Computed properties of Sc2SnTeSe4 (P1)

This crystal was built from Sb2SnSe5 (P1) by replacing 20% of the Se by Te in an ordered pattern, then replacing Sb by Sc.

Method
VASP relaxed the cell in PBEsol, with PBE PAW potentials (Sc_sv, Se, Sn_d, Te), a 450 eV cutoff, Gaussian smearing of 0.02 eV. That geometry also served for G0W0@HSE06 (VASP).

Computing times, on virtual CPUs of a shared Intel Xeon server
Method | k-points | One run
PBEsol (VASP) | 4×5×4 | 4.5 min on 1 CPU
r2SCAN (VASP) | 4×5×4 | 4.1 min on 4 CPUs
OFR2 (VASP) | 4×5×4 | 9.1 min on 1 CPU
Hartree-Fock (VASP) | 2×3×3 | 9 min on 8 CPUs
HSE06 (VASP) | 2×3×3 | 7.7 min on 8 CPUs
G0W0@HSE06 (VASP) | 2×3×2 | 38 min on 16 CPUs
evGW0@r2SCAN (VASP) | 2×3×2 | 24 min on 16 CPUs
One run is the wall time to compute the 8-atom cell from scratch, at fixed geometry with those k-points, plus any analysis of its bands, orbitals and charges, which differs between methods.

An atom moved by 1.2 Å as the cell relaxed, so its bonds may not be those that it was built with. The cell's proportions changed by 58% as it relaxed. The G0W0@HSE06 k-mesh misses a band edge, which was reached by a step of 0.13 eV along the PBEsol bands. Spin-orbit coupling is left out of the properties listed below, though the crystal holds Te.

Structure
data_Sc2SnTeSe4
_symmetry_space_group_name_H-M 'P1'
_symmetry_Int_Tables_number 1
_cell_length_a 5.72
_cell_length_b 7.024
_cell_length_c 7.114
_cell_angle_alpha 107.52
_cell_angle_beta 104.74
_cell_angle_gamma 106.22
loop_
_atom_site_label
_atom_site_fract_x
_atom_site_fract_y
_atom_site_fract_z
Te1 0.8054 0.3764 0.7908
Se1 0.3707 0.3438 0.2096
Se2 0.1826 0.833 0.3175
Se3 0.5176 0.836 0.9673
Se4 0.0278 0.0591 0.544
Sn1 0.0244 0.8891 0.9258
Sc1 0.6034 0.1188 0.3424
Sc2 0.3579 0.4249 0.8863

Properties
Method | Band gap (eV) | Formation energy (eV/atom) | Volume per atom (Å³)
PBEsol | 0.91 | −0.903 | 30.40
G0W0@HSE06 | 1.97 | n/a | n/a

In PBEsol the gap is indirect; the conduction edge is mainly Sc d and Se p. The self-consistent evGW0@r2SCAN in the program VASP gives a band gap of 2.03 eV. Hartree-Fock typically makes a semiconductor's gap 5.9 eV too wide. Hartree-Fock in the program VASP disagrees on the band gap, giving 6.83 eV. The machine-learned potential PET-OMAD-S+D3(BJ) has no result, as it relaxes the crystal to another structure.